Computed properties of Zr12Cu3Ni (I4/mmm)

Zr12Cu3Ni was modelled from Ti3Cu (P4/mmm) by replacing 25% of the Cu by Ni in an ordered pattern, then replacing Ti by Zr.

The DFT code relaxed the cell in r2SCAN, with the DFT code's soft PAW datasets, plane waves to 500 eV, Gaussian smearing of 0.1 eV. A copy was also relaxed with the hybrid HSE06 and PBEsol.

Computing times, on virtual CPUs of a shared AMD EPYC server
Method | k-points | One run
r2SCAN | 6×6×6 | 2.6 min on 1 CPU
PBEsol | 6×6×6 | 92 s on 1 CPU
r2SCAN+rVV10 | 6×6×6 | 90 s on 4 CPUs
HSE06 | 6×6×6 | 56 s on 16 CPUs
HSE12s | 6×6×6 | 3.4 min on 16 CPUs
One run is the wall time to compute the 16-atom cell from scratch, at fixed geometry with those k-points, plus any analysis of its bands, orbitals and charges, which differs between methods.

The properties listed below are for a state with no moment on Ni. HSE06 tends to make a metal's bands too wide and its moments too large, so a GGA is often nearer to measurement. The density of states is a broadened average over interpolated bands, and can be 20% or more from the value at the Fermi level itself.

Tetragonal, I4/mmm (No. 139), with a = 6.390 Å, c = 15.745 Å
Zr 4e (0, 0, 0.2517), 4d (0, 1/2, 1/4), 16m (0.248, 0.248, 0.1083)
Ni 2a (0, 0, 0)
Cu 4c (0, 1/2, 0), 2b (0, 0, 1/2)

Property | Method and value
Formation energy (eV/atom) | r2SCAN gives −0.107, HSE06 gives −0.083, PBEsol gives −0.123
Volume per atom (Å³) | r2SCAN gives 20.09, HSE06 gives 20.16, PBEsol gives 19.38
Bulk modulus (GPa) | PBEsol gives 114
Density of states within 0.4 eV of E_F (states/eV per atom) | r2SCAN gives 0.88, HSE06 gives 0.68, PBEsol gives 0.90
Shear modulus (GPa) | PBEsol gives 44
Debye temperature from elasticity (K) | PBEsol gives 308

It has no band gap in r2SCAN, and the states at the Fermi level are mainly Zr d. It has none in HSE06 or HSE12s either.

At 0 K, PBEsol finds no imaginary vibration at the zone centre, though the machine-learned potential MACE-MPA-0 finds it unstable, with imaginary vibration at the zone centre (down to 30i cm⁻¹).